Relaxed structures: PdSe

In PdSe, one Pd atom in 16 (site 1 of 3) was replaced by Be, Y or Hf. All runs used one cell of 32 atoms, in which the atoms and the lattice relaxed.

PdSe (P42/m), relaxed in GAM (VASP):
{"group": "P4_2/m", "cell": {"a": 7.004, "c": 7.068}, "sites": [["Pd", "2d", 0, 0.5, 0.5], ["Pd", "2e", 0, 0, 0.25], ["Pd", "4j", 0.2576, 0.5326, 0], ["Se", "8k", 0.1917, 0.3077, 0.2737]]}

Be substituting for Pd (site 1 of 3) in PdSe (P42/m), 1 in 16, relaxed in r2SCAN (our DFT code):
{"group": "C2/m", "cell": {"a": 13.5, "b": 13.935, "c": 9.534, "beta": 134.75}, "sites": [["Be", "2b", 0, 0.5, 0], ["Pd", "2a", 0, 0, 0], ["Pd", "4h", 0, 0.25, 0.5], ["Pd", "4i", 0.114, 0.5, 0.4628], ["Pd", "4i", 0.115, 0, 0.4673], ["Pd", "8j", 0.1445, 0.25, 0.2567], ["Pd", "8j", 0.2476, 0.3769, 0.9986], ["Se", "8j", 0.0014, 0.1149, 0.8087], ["Se", "8j", 0.002, 0.3891, 0.1851], ["Se", "8j", 0.1913, 0.3652, 0.6895], ["Se", "8j", 0.1931, 0.1354, 0.6914]]}

Be substituting for Pd (site 1 of 3) in PdSe (P42/m), 1 in 16, relaxed in PBEsol (our DFT code):
{"group": "C2/m", "cell": {"a": 13.344, "b": 13.855, "c": 9.431, "beta": 134.8}, "sites": [["Be", "2b", 0, 0.5, 0], ["Pd", "2a", 0, 0, 0], ["Pd", "4h", 0, 0.2501, 0.5], ["Pd", "4i", 0.1179, 0.5, 0.4669], ["Pd", "4i", 0.1188, 0, 0.4712], ["Pd", "8j", 0.1432, 0.2498, 0.2568], ["Pd", "8j", 0.2471, 0.3784, 0.9984], ["Se", "8j", 0.001, 0.1143, 0.8069], ["Se", "8j", 0.0032, 0.3895, 0.1872], ["Se", "8j", 0.1928, 0.3651, 0.6909], ["Se", "8j", 0.1944, 0.1357, 0.6923]]}

Be substituting for Pd (site 1 of 3) in PdSe (P42/m), 1 in 16, relaxed in GAM (VASP):
{"group": "C2/m", "cell": {"a": 13.905, "b": 14.166, "c": 9.805, "beta": 134.58}, "sites": [["Be", "2b", 0, 0.5, 0], ["Pd", "2a", 0, 0, 0], ["Pd", "4h", 0, 0.2508, 0.5], ["Pd", "4i", 0.112, 0.5, 0.4595], ["Pd", "4i", 0.1122, 0, 0.4653], ["Pd", "8j", 0.1441, 0.2501, 0.2541], ["Pd", "8j", 0.2479, 0.3769, 0.9996], ["Se", "8j", 0.0009, 0.3907, 0.1812], ["Se", "8j", 0.0027, 0.1137, 0.8109], ["Se", "8j", 0.1905, 0.3643, 0.6892], ["Se", "8j", 0.1915, 0.1371, 0.6904]]}

Y substituting for Pd (site 1 of 3) in PdSe (P42/m), 1 in 16, relaxed in r2SCAN (our DFT code):
32
Lattice="-6.7208 -6.8116 0 6.8691 -6.9625 0 -0.0741 6.8871 6.9983" pbc="T T T"
Y 0.693 -9.755 0.011
Pd -3.171 -8.673 0.011
Pd 3.688 -8.701 0.011
Pd -3.588 -5.104 0.011
Pd 3.221 -5.134 0.011
Pd 0.012 -3.464 0.011
Se 1.347 -4.773 1.598
Se -1.323 -2.151 1.598
Se -1.38 -8.945 1.706
Se -5.383 -4.825 1.723
Pd 0.02 -6.875 1.785
Pd -0.038 -0.053 1.783
Se 2.154 -8.22 1.918
Se 4.768 -5.61 1.895
Se -2.05 -5.545 1.905
Se 2.056 -1.359 1.907
Pd 3.465 -6.917 3.512
Pd 5.028 -3.754 3.538
Pd -1.767 -3.678 3.481
Pd -5.019 -3.168 3.536
Pd 1.775 -3.243 3.484
Pd 3.391 -0.03 3.507
Se -2.027 -5.534 5.125
Se -4.739 -1.283 5.112
Se 2.08 -1.333 5.102
Se -2.124 1.342 5.115
Pd 0.036 -6.941 5.237
Pd -0.055 0.012 5.235
Se 1.412 -4.901 5.297
Se -1.454 -2.058 5.314
Se 5.472 -2.227 5.422
Se 1.272 2.114 5.422

Y substituting for Pd (site 1 of 3) in PdSe (P42/m), 1 in 16, relaxed in PBEsol (our DFT code):
32
Lattice="-6.6657 -6.7496 0 6.7767 -6.8636 0 -0.0555 6.8066 6.9418" pbc="T T T"
Y 0.685 -9.623 0.011
Pd -3.185 -8.623 0.011
Pd 3.598 -8.595 0.011
Pd 3.196 -5.05 0.011
Pd -3.551 -5.023 0.011
Pd 0.003 -3.427 0.011
Se 1.329 -4.727 1.583
Se -1.323 -2.121 1.578
Se -1.401 -8.842 1.681
Pd 0.007 -6.806 1.745
Se -5.335 -4.798 1.703
Pd -0.045 -0.054 1.763
Se 2.116 -8.117 1.924
Se -2.034 -5.468 1.884
Se 4.704 -5.518 1.891
Se 2.024 -1.354 1.898
Pd -3.306 -6.766 3.471
Pd 4.958 -3.673 3.511
Pd -1.763 -3.616 3.452
Pd -4.976 -3.166 3.497
Pd 1.745 -3.223 3.467
Pd -3.362 0.041 3.492
Se 2.061 -1.31 5.039
Se -2.017 -5.461 5.073
Se -4.697 -1.297 5.065
Se -2.09 1.338 5.079
Pd 0.011 -6.86 5.2
Pd -0.049 0.001 5.218
Se 1.386 -4.855 5.26
Se -1.457 -2.036 5.282
Se 5.398 -2.178 5.385
Se 1.273 2.08 5.381

Y substituting for Pd (site 1 of 3) in PdSe (P42/m), 1 in 16, relaxed in GAM (VASP):
32
Lattice="-6.9329 -7.0054 0 7.0886 -7.1633 0 -0.0779 7.0843 7.124" pbc="T T T"
Y 0.738 -10.032 0.011
Pd 3.811 -8.972 0.011
Pd -3.254 -8.9 0.011
Pd -3.705 -5.251 0.011
Pd 3.313 -5.297 0.011
Pd 0.013 -3.561 0.011
Se 1.373 -4.91 1.599
Se -1.347 -2.208 1.602
Se -1.391 -9.21 1.706
Se -5.569 -4.943 1.733
Pd 0.004 -7.068 1.796
Pd -0.031 -0.048 1.794
Se 2.207 -8.466 1.949
Se 4.92 -5.781 1.944
Se -2.126 -5.717 1.974
Se 2.129 -1.383 1.955
Pd -1.795 -3.784 3.547
Pd 1.808 -3.334 3.532
Pd 3.576 -7.117 3.564
Pd 5.216 -3.863 3.599
Pd -5.203 -3.255 3.614
Pd 3.498 -0.033 3.581
Se -2.091 -5.702 5.202
Se 2.129 -1.382 5.196
Se -4.881 -1.304 5.191
Se -2.204 1.367 5.172
Pd 0.047 -7.132 5.352
Se 1.442 -5.022 5.413
Se -1.469 -2.126 5.44
Pd -0.074 0.016 5.35
Se 5.664 -2.287 5.544
Se 1.295 2.175 5.547

Hf substituting for Pd (site 1 of 3) in PdSe (P42/m), 1 in 16, relaxed in r2SCAN (our DFT code):
32
Lattice="-6.784 -6.8165 0 6.8129 -6.8473 0 -0.0144 6.8319 6.9828" pbc="T T T"
Se -1.324 -8.978 1.611
Se 1.296 -4.739 1.593
Se -1.324 -2.141 1.603
Pd -0.041 -6.843 1.672
Se -5.51 -4.743 1.655
Pd -0.033 -0.034 1.683
Se 2.083 -1.335 1.849
Se 2.074 -8.164 1.869
Se -2.133 -5.526 1.873
Se 4.7 -5.55 1.874
Pd -1.77 -3.686 3.479
Pd 5.029 -3.701 3.499
Pd -5.067 -3.172 3.52
Pd 1.732 -3.188 3.458
Pd -3.41 -0.005 3.503
Pd 3.388 -0.02 3.475
Se -2.099 -5.534 5.104
Se -4.716 -1.32 5.129
Se 2.059 -1.332 5.109
Se -2.147 1.306 5.105
Pd -0.019 -6.866 5.295
Se 1.288 -4.759 5.323
Pd -0.055 -0.011 5.306
Se 5.475 -2.156 5.375
Se -1.338 -2.146 5.367
Se 1.282 2.093 5.385
Hf 0.714 -2.794 6.98
Pd -3.18 -1.873 6.98
Pd 3.603 -1.839 6.98
Pd -3.697 1.844 6.98
Pd 3.148 1.767 6.98
Pd -0.032 3.39 6.98

Hf substituting for Pd (site 1 of 3) in PdSe (P42/m), 1 in 16, relaxed in PBEsol (our DFT code):
32
Lattice="-6.7273 -6.7505 0 6.7199 -6.7452 0 0.0037 6.7479 6.933" pbc="T T T"
Se -1.344 -8.878 1.588
Pd -0.055 -6.772 1.599
Se -5.462 -4.714 1.639
Se 1.279 -4.691 1.575
Se -1.327 -2.106 1.582
Pd -0.035 -0.033 1.634
Se -2.113 -5.448 1.848
Se 2.048 -1.33 1.837
Se 2.041 -8.048 1.888
Se 4.637 -5.457 1.873
Pd -3.371 -6.758 3.438
Pd -1.754 -3.622 3.449
Pd 1.686 -3.164 3.441
Pd 4.969 -3.619 3.479
Pd -5.038 -3.166 3.487
Pd -3.367 -0.01 3.49
Se 2.045 -1.3 5.04
Se -2.086 -5.459 5.055
Se -4.676 -1.332 5.091
Se -2.109 1.3 5.08
Pd -0.038 -6.781 5.295
Se 1.262 -4.711 5.289
Se -1.34 -2.13 5.34
Se 5.397 -2.104 5.346
Pd -0.051 -0.025 5.329
Se 1.282 2.057 5.353
Hf 0.725 -2.743 6.931
Pd -3.177 -1.914 6.931
Pd 3.528 -1.812 6.931
Pd 3.143 1.776 6.931
Pd -3.639 1.856 6.931
Pd -0.027 3.345 6.931

Hf substituting for Pd (site 1 of 3) in PdSe (P42/m), 1 in 16, relaxed in GAM (VASP):
32
Lattice="-6.9844 -7.0057 0 7.0234 -7.0465 0 -0.0195 7.0261 7.1091" pbc="T T T"
Se -1.314 -9.24 1.602
Se 1.326 -4.872 1.593
Se -1.352 -2.201 1.609
Pd -0.048 -7.037 1.676
Se -5.69 -4.84 1.662
Pd -0.036 -0.029 1.71
Se 2.111 -8.42 1.889
Se -2.2 -5.692 1.938
Se 4.847 -5.724 1.928
Se 2.153 -1.358 1.892
Pd -1.789 -3.794 3.546
Pd 1.758 -3.273 3.506
Pd 3.492 -0.025 3.541
Pd 5.215 -3.814 3.558
Pd -5.246 -3.253 3.598
Pd -3.512 -0.004 3.563
Se -2.156 -5.704 5.177
Se 2.091 -1.394 5.215
Se -4.851 -1.338 5.212
Se -2.219 1.334 5.166
Pd -0.016 -7.056 5.394
Se 1.314 -4.86 5.443
Pd -0.068 -0.011 5.428
Se -1.334 -2.214 5.503
Se 5.652 -2.221 5.495
Se 1.307 2.154 5.512
Hf 0.761 -2.879 7.107
Pd -3.249 -1.893 7.107
Pd 3.702 -1.935 7.107
Pd 3.235 1.794 7.107
Pd -3.819 1.919 7.107
Pd -0.033 3.493 7.107
